Relaxed structures: TiNb2Mo

In TiNb2Mo, one Nb atom in 32 was replaced by Sn or W. All runs used one cell of 64 atoms, in which the atoms and the lattice relaxed.

TiNb2Mo (Fm-3m), relaxed in r2SCAN+rVV10:
{"group": "Fm-3m", "cell": {"a": 6.451}, "sites": [["Mo", "4b", 0, 0, 0.5], ["Nb", "8c", 0.25, 0.25, 0.25], ["Ti", "4a", 0, 0, 0]]}

TiNb2Mo (Fm-3m), relaxed in HSE06:
{"group": "Fm-3m", "cell": {"a": 6.447}, "sites": [["Mo", "4b", 0, 0, 0.5], ["Nb", "8c", 0.25, 0.25, 0.25], ["Ti", "4a", 0, 0, 0]]}

TiNb2Mo (Fm-3m), relaxed in HISS:
{"group": "Fm-3m", "cell": {"a": 6.459}, "sites": [["Mo", "4b", 0, 0, 0.5], ["Nb", "8c", 0.25, 0.25, 0.25], ["Ti", "4a", 0, 0, 0]]}

Sn substituting for Nb in TiNb2Mo (Fm-3m), 1 in 32, relaxed in r2SCAN:
{"group": "I-43m", "cell": {"a": 12.953}, "sites": [["Mo", "8c", 0.1293, 0.1293, 0.8707], ["Mo", "24g", 0.1238, 0.1238, 0.3744], ["Nb", "6b", 0, 0, 0.5], ["Nb", "8c", 0.2492, 0.2492, 0.2492], ["Nb", "12d", 0, 0.25, 0.5], ["Nb", "12e", 0, 0, 0.2486], ["Nb", "24g", 0.0008, 0.251, 0.749], ["Sn", "2a", 0, 0, 0], ["Ti", "8c", 0.1291, 0.1291, 0.1291], ["Ti", "24g", 0.1244, 0.1244, 0.6248]]}

Sn substituting for Nb in TiNb2Mo (Fm-3m), 1 in 32, relaxed in PBEsol:
{"group": "I-43m", "cell": {"a": 12.83}, "sites": [["Mo", "8c", 0.1293, 0.1293, 0.8707], ["Mo", "24g", 0.1239, 0.1239, 0.3743], ["Nb", "6b", 0, 0, 0.5], ["Nb", "8c", 0.2492, 0.2492, 0.2492], ["Nb", "12d", 0, 0.25, 0.5], ["Nb", "12e", 0, 0, 0.2484], ["Nb", "24g", 0.0007, 0.251, 0.749], ["Sn", "2a", 0, 0, 0], ["Ti", "8c", 0.1288, 0.1288, 0.1288], ["Ti", "24g", 0.1245, 0.1245, 0.6247]]}

Sn substituting for Nb in TiNb2Mo (Fm-3m), 1 in 32, relaxed in r2SCAN+rVV10:
{"group": "I-43m", "cell": {"a": 12.916}, "sites": [["Mo", "8c", 0.1294, 0.1294, 0.8706], ["Mo", "24g", 0.1238, 0.1238, 0.3743], ["Nb", "6b", 0, 0, 0.5], ["Nb", "8c", 0.2493, 0.2493, 0.2493], ["Nb", "12d", 0, 0.25, 0.5], ["Nb", "12e", 0, 0, 0.2484], ["Nb", "24g", 0.0008, 0.251, 0.749], ["Sn", "2a", 0, 0, 0], ["Ti", "8c", 0.1292, 0.1292, 0.1292], ["Ti", "24g", 0.1243, 0.1243, 0.6247]]}

Sn substituting for Nb in TiNb2Mo (Fm-3m), 1 in 32, relaxed in HSE06:
{"group": "I-43m", "cell": {"a": 12.914}, "sites": [["Mo", "8c", 0.1298, 0.1298, 0.8702], ["Mo", "24g", 0.1236, 0.1236, 0.3746], ["Nb", "6b", 0, 0, 0.5], ["Nb", "8c", 0.2494, 0.2494, 0.2494], ["Nb", "12d", 0, 0.25, 0.5], ["Nb", "12e", 0, 0, 0.2489], ["Nb", "24g", 0.0011, 0.251, 0.749], ["Sn", "2a", 0, 0, 0], ["Ti", "8c", 0.1299, 0.1299, 0.1299], ["Ti", "24g", 0.1241, 0.1241, 0.6248]]}

Sn substituting for Nb in TiNb2Mo (Fm-3m), 1 in 32, relaxed in HISS:
{"group": "I-43m", "cell": {"a": 12.924}, "sites": [["Mo", "8c", 0.13, 0.13, 0.87], ["Mo", "24g", 0.1235, 0.1235, 0.3747], ["Nb", "6b", 0, 0, 0.5], ["Nb", "8c", 0.2493, 0.2493, 0.2493], ["Nb", "12d", 0, 0.25, 0.5], ["Nb", "12e", 0, 0, 0.2491], ["Nb", "24g", 0.0011, 0.2513, 0.7487], ["Sn", "2a", 0, 0, 0], ["Ti", "8c", 0.13, 0.13, 0.13], ["Ti", "24g", 0.1239, 0.1239, 0.6251]]}

W substituting for Nb in TiNb2Mo (Fm-3m), 1 in 32, relaxed in r2SCAN:
{"group": "I-43m", "cell": {"a": 12.924}, "sites": [["Mo", "8c", 0.1235, 0.1235, 0.8765], ["Mo", "24g", 0.1248, 0.1248, 0.3743], ["Nb", "6b", 0, 0, 0.5], ["Nb", "8c", 0.2494, 0.2494, 0.2494], ["Nb", "12d", 0, 0.25, 0.5], ["Nb", "12e", 0, 0, 0.2494], ["Nb", "24g", 0.0003, 0.2499, 0.7501], ["Ti", "8c", 0.1229, 0.1229, 0.1229], ["Ti", "24g", 0.1253, 0.1253, 0.6257], ["W", "2a", 0, 0, 0]]}

W substituting for Nb in TiNb2Mo (Fm-3m), 1 in 32, relaxed in PBEsol:
{"group": "I-43m", "cell": {"a": 12.805}, "sites": [["Mo", "8c", 0.1238, 0.1238, 0.8762], ["Mo", "24g", 0.1248, 0.1248, 0.3744], ["Nb", "6b", 0, 0, 0.5], ["Nb", "8c", 0.2495, 0.2495, 0.2495], ["Nb", "12d", 0, 0.25, 0.5], ["Nb", "12e", 0, 0, 0.2494], ["Nb", "24g", 0.0003, 0.2499, 0.7501], ["Ti", "8c", 0.1234, 0.1234, 0.1234], ["Ti", "24g", 0.1252, 0.1252, 0.6254], ["W", "2a", 0, 0, 0]]}

W substituting for Nb in TiNb2Mo (Fm-3m), 1 in 32, relaxed in r2SCAN+rVV10:
{"group": "I-43m", "cell": {"a": 12.891}, "sites": [["Mo", "8c", 0.1234, 0.1234, 0.8766], ["Mo", "24g", 0.1247, 0.1247, 0.3743], ["Nb", "6b", 0, 0, 0.5], ["Nb", "8c", 0.2494, 0.2494, 0.2494], ["Nb", "12d", 0, 0.25, 0.5], ["Nb", "12e", 0, 0, 0.2495], ["Nb", "24g", 0.0003, 0.25, 0.75], ["Ti", "8c", 0.1228, 0.1228, 0.1228], ["Ti", "24g", 0.1253, 0.1253, 0.6258], ["W", "2a", 0, 0, 0]]}

W substituting for Nb in TiNb2Mo (Fm-3m), 1 in 32, relaxed in HSE06:
{"group": "I-43m", "cell": {"a": 12.886}, "sites": [["Mo", "8c", 0.1235, 0.1235, 0.8765], ["Mo", "24g", 0.1246, 0.1246, 0.374], ["Nb", "6b", 0, 0, 0.5], ["Nb", "8c", 0.2492, 0.2492, 0.2492], ["Nb", "12d", 0, 0.25, 0.5], ["Nb", "12e", 0, 0, 0.25], ["Nb", "24g", 0.0006, 0.2501, 0.7499], ["Ti", "8c", 0.122, 0.122, 0.122], ["Ti", "24g", 0.1254, 0.1254, 0.6262], ["W", "2a", 0, 0, 0]]}

W substituting for Nb in TiNb2Mo (Fm-3m), 1 in 32, relaxed in HISS:
{"group": "I-43m", "cell": {"a": 12.906}, "sites": [["Mo", "8c", 0.1232, 0.1232, 0.8768], ["Mo", "24g", 0.1246, 0.1246, 0.3741], ["Nb", "6b", 0, 0, 0.5], ["Nb", "8c", 0.2499, 0.2499, 0.2499], ["Nb", "12d", 0, 0.25, 0.5], ["Nb", "12e", 0, 0, 0.2525], ["Nb", "24g", 0.001, 0.2512, 0.7488], ["Ti", "8c", 0.1213, 0.1213, 0.1213], ["Ti", "24g", 0.1253, 0.1253, 0.6268], ["W", "2a", 0, 0, 0]]}
